Relaxed structures: NiCuAl

One point defect at a time was put into NiCuAl: Cu vacancy; N interstitial. The perfect cell has 27 atoms. Its lattice was held, and the atoms relaxed.

NiCuAl (I4mm), relaxed in r2SCAN (VASP):
{"group": "I4mm", "cell": {"a": 2.901, "c": 8.38}, "sites": [["Al", "2a", 0, 0, 0.3274], ["Cu", "2a", 0, 0, 0.001], ["Ni", "2a", 0, 0, 0.6717]]}

A neutral Cu vacancy in NiCuAl (I4mm), 27-atom cell, relaxed in r2SCAN (VASP):
{"group": "I4mm", "cell": {"a": 8.703, "c": 8.38}, "sites": [["Al", "2a", 0, 0, 0.2675], ["Al", "8c", 0.1631, 0.1631, 0.8574], ["Al", "8d", 0, 0.3337, 0.3152], ["Cu", "8c", 0.1501, 0.1501, 0.4875], ["Cu", "8d", 0, 0.3509, 0.008], ["Ni", "2a", 0, 0, 0.6912], ["Ni", "8c", 0.1855, 0.1855, 0.1624], ["Ni", "8d", 0, 0.3115, 0.6795]]}

A neutral Cu vacancy in NiCuAl (I4mm), 27-atom cell, relaxed in PBEsol (VASP):
{"group": "I4mm", "cell": {"a": 8.747, "c": 8.273}, "sites": [["Al", "2a", 0, 0, 0.2484], ["Al", "8c", 0.1619, 0.1619, 0.8626], ["Al", "8d", 0, 0.3348, 0.315], ["Cu", "8c", 0.1472, 0.1472, 0.4837], ["Cu", "8d", 0, 0.3524, 0.0103], ["Ni", "2a", 0, 0, 0.6926], ["Ni", "8c", 0.1911, 0.1911, 0.1633], ["Ni", "8d", 0, 0.3074, 0.6797]]}

A neutral N interstitial in NiCuAl (I4mm), 27-atom cell, relaxed in r2SCAN (VASP):
{"group": "Imm2", "cell": {"a": 8.703, "b": 8.703, "c": 8.38}, "sites": [["Al", "2b", 0, 0.5, 0.3539], ["Al", "4c", 0.1538, 0, 0.8293], ["Al", "4d", 0, 0.1757, 0.3411], ["Al", "8e", 0.1705, 0.3418, 0.8111], ["Cu", "2b", 0, 0.5, 0.9981], ["Cu", "4c", 0.1707, 0, 0.4996], ["Cu", "4d", 0, 0.2202, 0.0049], ["Cu", "8e", 0.1842, 0.3272, 0.5033], ["N", "2a", 0, 0, 0.995], ["Ni", "2b", 0, 0.5, 0.6531], ["Ni", "4c", 0.145, 0, 0.1678], ["Ni", "4d", 0, 0.1711, 0.6604], ["Ni", "8e", 0.1691, 0.3471, 0.1892]]}

A neutral N interstitial in NiCuAl (I4mm), 27-atom cell, relaxed in PBEsol (VASP):
{"group": "Imm2", "cell": {"a": 8.747, "b": 8.747, "c": 8.273}, "sites": [["Al", "2b", 0, 0.5, 0.3392], ["Al", "4c", 0.1508, 0, 0.8249], ["Al", "4d", 0, 0.1852, 0.3368], ["Al", "8e", 0.1754, 0.3441, 0.8198], ["Cu", "2b", 0, 0.5, 0.0028], ["Cu", "4c", 0.153, 0, 0.5], ["Cu", "4d", 0, 0.2189, 0.0068], ["Cu", "8e", 0.182, 0.3381, 0.5025], ["N", "2a", 0, 0, 0.9955], ["Ni", "2b", 0, 0.5, 0.6609], ["Ni", "4c", 0.1424, 0, 0.171], ["Ni", "4d", 0, 0.1849, 0.6643], ["Ni", "8e", 0.1786, 0.3468, 0.1814]]}
